Trigonal Pd2Zn3 from first principles

The starting structure is a calculated one from the Alexandria database (agm005530013).

Method
r2SCAN: meta-GGA DFT (our DFT code), gave the structure
HSE06: hybrid DFT (our DFT code), relaxed for itself
PBEsol: plane-wave DFT (our DFT code), relaxed for itself
PET-MAD-S 1.6: machine-learned potential, relaxed for itself

Computing times, on virtual CPUs of a shared AMD EPYC server
Method | k-points | One run
r2SCAN (our DFT code) | 11×11×11 | 56 s on 1 CPU
r2SCAN (VASP) | 11×11×11 | not given
PBEsol (our DFT code) | 11×11×11 | 35 s on 1 CPU
r2SCAN+D3(BJ) (our DFT code) | 11×11×11 | 36 s on 1 CPU
rMS-RPBEl (VASP) | 11×11×11 | not given
HSE06 (our DFT code) | 9×9×9 | 63 s on 6 CPUs
PET-MAD-S 1.6 | n/a | under 1 s on 1 CPU
One run is the wall time to compute the 5-atom cell from scratch, at fixed geometry with those k-points, plus any analysis of its bands, orbitals and charges, which differs between methods.

HSE06 tends to make a metal's bands too wide and its moments too large, so a GGA is often nearer to measurement. The density of states is a broadened average over interpolated bands, and can be 20% or more from the value at the Fermi level itself.

Structure
data_Pd2Zn3
_symmetry_space_group_name_H-M 'R-3m'
_symmetry_Int_Tables_number 166
_cell_length_a 4.196
_cell_length_b 4.196
_cell_length_c 13.812
_cell_angle_alpha 90
_cell_angle_beta 90
_cell_angle_gamma 120
loop_
_atom_site_label
_atom_site_fract_x
_atom_site_fract_y
_atom_site_fract_z
Zn1 0 0 0
Zn2 0 0 0.2013
Pd1 0 0 0.3977

Stability
At 0 K, PBEsol finds no imaginary vibration at the zone centre.

Properties
Property | Method and value
Formation energy (eV/atom) | r2SCAN gives −0.467, HSE06 gives −0.583, PBEsol gives −0.452, PET-MAD-S 1.6 gives −0.463
Volume per atom (Å³) | r2SCAN gives 14.04, HSE06 gives 14.41, PBEsol gives 13.82, PET-MAD-S 1.6 gives 14.07
Bulk modulus (GPa) | PBEsol gives 145, PET-MAD-S 1.6 gives 118
Density of states at E_F (states/eV per atom) | r2SCAN gives 0.19, HSE06 gives 0.16, PBEsol gives 0.20
Shear modulus (GPa) | PBEsol gives 42, PET-MAD-S 1.6 gives 24
Debye temperature from elasticity (K) | PBEsol gives 288, PET-MAD-S 1.6 gives 222
Highest phonon at Γ (cm⁻¹) | PBEsol gives 214, PET-MAD-S 1.6 gives 202

It has no band gap in r2SCAN. It has none in HSE06 either.